Crystal record: Sn4S7Te (P3m1)

The starting structure is that of SnS2 (P6_3mc), with 1/8 of the S replaced by Te in one ordered arrangement.

The geometry is from r2SCAN+D3(BJ) (VASP, 450 eV cutoff) under symmetry constraints. Values from PBE+D3(BJ) (VASP) follow a separate relaxation.

Computing times, on virtual CPUs of a shared server
Method | k-points | One run
r2SCAN+D3(BJ) (VASP) | 9×9×1 | not given
r2SCAN+D3(BJ) (GPAW) | 9×9×1 | 12 min on 8 CPUs
PBE+D3(BJ) (VASP) | 9×9×1 | not given
One run is the wall time to compute the 12-atom cell from scratch, at fixed geometry with those k-points, plus any analysis of its bands, orbitals and charges, which differs between methods.

The density of states is a broadened average over interpolated bands, and can be 20% or more from the value at the Fermi level itself. The formation energy's elemental references include the S8 molecule.

The crystal is trigonal (P3m1). Its primitive cell in POSCAR format:
Sn4S7Te
1.0
-1.8521 3.2079 0
-1.8521 -3.2079 0
0 0 24.3054
S Sn Te
7 4 1
Direct
0 0 0.3744
0.6667 0.3333 0.1321
0.3333 0.6667 0.0128
0.3333 0.6667 0.2554
0.6667 0.3333 0.6169
0.3333 0.6667 0.4978
0.3333 0.6667 0.7388
0.6667 0.3333 0.315
0 0 0.0729
0.6667 0.3333 0.7983
0 0 0.5573
0 0 0.8783

Formation energy (eV/atom): r2SCAN+D3(BJ) gives −0.490, PBE+D3(BJ) gives −0.449
Volume per atom (Å³): r2SCAN+D3(BJ) gives 24.07, PBE+D3(BJ) gives 23.52
Density of states within 0.4 eV of E_F (states/eV per atom): r2SCAN+D3(BJ) gives 0.12, PBE+D3(BJ) gives 0.16

It has no band gap in r2SCAN+D3(BJ), and the states at the Fermi level are mainly Te p, Sn s and S p.